Relaxed structures: Pd

The outermost plane of Pd on both faces of a (10-10) film of Pd was replaced by Ru, Rh or Ag. The film has 12 atoms in its cell. They relaxed, at the in-plane lattice that an earlier step gave it.

A (10-10) film of Pd, about 14 Å thick, relaxed in PBE:
12
Lattice="2.7665 0 0 0 4.6409 0 0 0 25.7727" pbc="T T F"
Pd 1.383 3.481 6.744
Pd 0 1.16 7.167
Pd 0 3.481 9.087
Pd 1.383 1.16 9.592
Pd 1.383 3.481 11.425
Pd 0 1.16 11.98
Pd 0 3.481 13.793
Pd 1.383 1.16 14.348
Pd 1.383 3.481 16.181
Pd 0 1.16 16.686
Pd 0 3.481 18.606
Pd 1.383 1.16 19.029

A (10-10) film of Pd, about 14 Å thick, with Ru for the outermost Pd, spin-polarized, relaxed in PBE:
12
Lattice="2.7665 0 0 0 4.6409 0 0 0 25.2642" pbc="T T F"
Ru 1.383 3.481 6.397
Pd 0 1.16 6.922
Pd 0 3.481 8.619
Pd 1.383 1.16 9.412
Pd 1.383 3.481 11.031
Pd 0 1.16 11.814
Pd 0 3.481 13.45
Pd 1.383 1.16 14.233
Pd 1.383 3.481 15.852
Pd 0 1.16 16.645
Pd 0 3.481 18.342
Ru 1.383 1.16 18.867

A (10-10) film of Pd, about 14 Å thick, with Rh for the outermost Pd, spin-polarized, relaxed in PBE:
12
Lattice="2.7665 0 0 0 4.6409 0 0 0 25.2642" pbc="T T F"
Rh 1.383 3.481 6.541
Pd 0 1.16 6.889
Pd 0 3.481 8.772
Pd 1.383 1.16 9.355
Pd 1.383 3.481 11.11
Pd 0 1.16 11.766
Pd 0 3.481 13.498
Pd 1.383 1.16 14.155
Pd 1.383 3.481 15.91
Pd 0 1.16 16.492
Pd 0 3.481 18.375
Rh 1.383 1.16 18.724

A (10-10) film of Pd, about 14 Å thick, with Ag for the outermost Pd, relaxed in PBE:
12
Lattice="2.7665 0 0 0 4.6409 0 0 0 25.2642" pbc="T T F"
Ag 1.383 3.481 6.135
Pd 0 1.16 7.024
Pd 0 3.481 8.62
Pd 1.383 1.16 9.437
Pd 1.383 3.481 11.031
Pd 0 1.16 11.834
Pd 0 3.481 13.43
Pd 1.383 1.16 14.233
Pd 1.383 3.481 15.828
Pd 0 1.16 16.644
Pd 0 3.481 18.24
Ag 1.383 1.16 19.129
